Relaxed structures: VCoGe

The V and Ge atoms of VCoGe were arranged in different patterns on the sites that they share. All patterns used one cell of 12 atoms with 8 of these sites, and the atoms and the lattice relaxed.

VCoGe (F-43m), relaxed in r2SCAN (VASP):
{"group": "F-43m", "cell": {"a": 5.469}, "sites": [["Co", "4c", 0.25, 0.25, 0.25], ["Ge", "4b", 0, 0, 0.5], ["V", "4a", 0, 0, 0]]}

VCoGe (P42/mmc), relaxed in r2SCAN (VASP):
{"group": "P4_2/mmc", "cell": {"a": 3.846, "c": 5.674}, "sites": [["Co", "2c", 0, 0.5, 0], ["Ge", "2f", 0.5, 0.5, 0.25], ["V", "2e", 0, 0, 0.25]]}

VCoGe (P42/mmc), relaxed in PBEsol (VASP):
{"group": "P4_2/mmc", "cell": {"a": 3.824, "c": 5.663}, "sites": [["Co", "2c", 0, 0.5, 0], ["Ge", "2f", 0.5, 0.5, 0.25], ["V", "2e", 0, 0, 0.25]]}

VCoGe (P-43m), relaxed in PBEsol (VASP):
{"group": "P-43m", "cell": {"a": 5.512}, "sites": [["Co", "4e", 0.2343, 0.2343, 0.7657], ["Ge", "1b", 0.5, 0.5, 0.5], ["Ge", "3c", 0, 0.5, 0.5], ["V", "1a", 0, 0, 0], ["V", "3d", 0, 0, 0.5]]}

VCoGe (P4/nmm), relaxed in r2SCAN (VASP):
{"group": "P4/nmm", "origin": 2, "cell": {"a": 4.002, "c": 5.36}, "sites": [["Co", "2c", 0.25, 0.25, 0.219], ["Ge", "2b", 0.25, 0.75, 0.5], ["V", "2a", 0.25, 0.75, 0]]}
